Relaxed structures: NbSn3S8

In a sheet of NbSn3S8, every Nb atom was replaced by V, Zr or Pt. Each began in the structure of NbSn3S8, and the atoms and the in-plane lattice relaxed within its symmetry.

A sheet of NbSn3S8, relaxed in r2SCAN (GPAW):
12
Lattice="7.3317 0 0 -3.6659 6.3495 0 0 0 15.9639" pbc="T T F"
S 1.769 1.021 6.549
S 5.563 1.021 6.549
S 0 4.233 6.517
S 3.666 4.307 6.549
Nb 0 0 7.982
Sn 3.666 0 7.982
Sn -1.833 3.175 7.982
Sn 1.833 3.175 7.982
S 0 2.043 9.415
S 3.666 2.116 9.447
S -1.897 5.328 9.415
S 1.897 5.328 9.415

A sheet of VSn3S8, spin-polarized, relaxed in PBE (VASP):
12
Lattice="7.2774 0 0 -3.6387 6.3024 0 0 0 15.943" pbc="T T F"
S 0 4.202 6.475
S 1.703 0.983 6.553
S 5.574 0.983 6.553
S 3.639 4.336 6.553
V 0 0 7.972
Sn 3.639 0 7.972
Sn -1.819 3.151 7.972
Sn 1.819 3.151 7.972
S 0 1.967 9.39
S -1.935 5.319 9.39
S 1.935 5.319 9.39
S 3.639 2.101 9.468

A sheet of ZrSn3S8, relaxed in PBE (VASP):
12
Lattice="7.4046 0 0 -3.7023 6.4126 0 0 0 15.9833" pbc="T T F"
S 1.849 1.068 6.51
S 5.555 1.068 6.51
S 0 4.275 6.527
S 3.702 4.277 6.51
Zr 0 0 7.992
Sn 3.702 0 7.992
Sn -1.851 3.206 7.992
Sn 1.851 3.206 7.992
S 0 2.136 9.473
S 3.702 2.138 9.457
S -1.853 5.345 9.473
S 1.853 5.345 9.473

A sheet of Sn3PtS8, relaxed in PBE (VASP):
12
Lattice="7.3333 0 0 -3.6667 6.3509 0 0 0 15.956" pbc="T T F"
S 0 4.234 6.48
S 1.709 0.987 6.593
S 5.624 0.987 6.593
S 3.667 4.377 6.593
Pt 0 0 7.978
Sn 3.667 0 7.978
Sn -1.833 3.175 7.978
Sn 1.833 3.175 7.978
S 0 1.974 9.363
S -1.957 5.364 9.363
S 1.957 5.364 9.363
S 3.667 2.117 9.476

A sheet of Sn3PtS8, relaxed in r2SCAN (GPAW):
12
Lattice="7.2703 0 0 -3.6352 6.2963 0 0 0 15.956" pbc="T T F"
S 0 4.198 6.497
S 1.706 0.985 6.599
S 5.564 0.985 6.599
S 3.635 4.326 6.599
Pt 0 0 7.978
Sn 3.635 0 7.978
Sn -1.818 3.148 7.978
Sn 1.818 3.148 7.978
S 0 1.97 9.357
S -1.929 5.311 9.357
S 1.929 5.311 9.357
S 3.635 2.099 9.459
